Triclinic In2SnSi3O11 from first principles

This crystal was built from Al2Si4O11 (P-1) by replacing 25% of the Si by Sn in an ordered pattern, then replacing Al by In.

Method
The geometry is from r2SCAN+D3(BJ) (VASP, 520 eV cutoff). Single-point runs followed with the hybrid HSE06+D3(BJ) (VASP).

Computing times, on virtual CPUs of a shared AMD EPYC server
Method | k-points | One run
r2SCAN+D3(BJ) (VASP) | 5×4×2 | not given
r2SCAN+D3(BJ) (GPAW) | 5×4×2 | 12 min on 8 CPUs
mBJ (VASP) | 5×4×2 | not given
TASK (VASP) | 5×4×2 | not given
HSE06+D3(BJ) (VASP) | 3×3×1 | not given
One run is the wall time to compute the 17-atom cell from scratch, at fixed geometry with those k-points, plus any analysis of its bands, orbitals and charges, which differs between methods.

An atom moved by 1.1 Å as the cell relaxed, so its bonds may not be those that it was built with.

Properties
Property | Method and value
Band gap (eV) | r2SCAN+D3(BJ) gives 2.83, HSE06+D3(BJ) gives 3.98
Formation energy (eV/atom) | r2SCAN+D3(BJ) gives −2.333
Volume per atom (Å³) | r2SCAN+D3(BJ) gives 13.89
Harmonic-mean electron mass (m_e) | r2SCAN+D3(BJ) gives 0.492

In r2SCAN+D3(BJ) the gap is indirect; the valence edge is mainly O p; the conduction edge is mainly In s, O s and O p. mBJ in the program VASP disagrees on the harmonic-mean electron mass, giving 0.641 m_e. The hybrid M08-SO in the program VASP has no result, as it failed a test of convergence.

Stability
At 0 K, the machine-learned potential MACE-MPA-0+D3(BJ) finds no imaginary vibration in a supercell of 68 atoms.

Structure
The crystal is triclinic (P1). Its primitive cell in POSCAR format:
In2SnSi3O11
1.0
5.3333 -0.1585 -0.3245
2.4116 4.7534 -0.4066
1.1438 -0.7282 9.1452
O In Sn Si
11 2 1 3
Direct
0.1599 0.7785 0.9448
0.0835 0.3187 0.3796
0.9205 0.8254 0.625
0.9623 0.4378 0.8438
0.8428 0.4585 0.1427
0.3996 0.197 0.6036
0.5993 0.8152 0.3752
0.5086 0.6756 0.6628
0.5921 0.3196 0.3561
0.4384 0.0678 0.1528
0.5474 0.0534 0.8579
0.1606 0.1593 0.9859
0.7732 0.7822 0.0082
0.2166 0.5674 0.7255
0.779 0.4806 0.3214
0.4209 0.1345 0.335
0.5954 0.9286 0.6796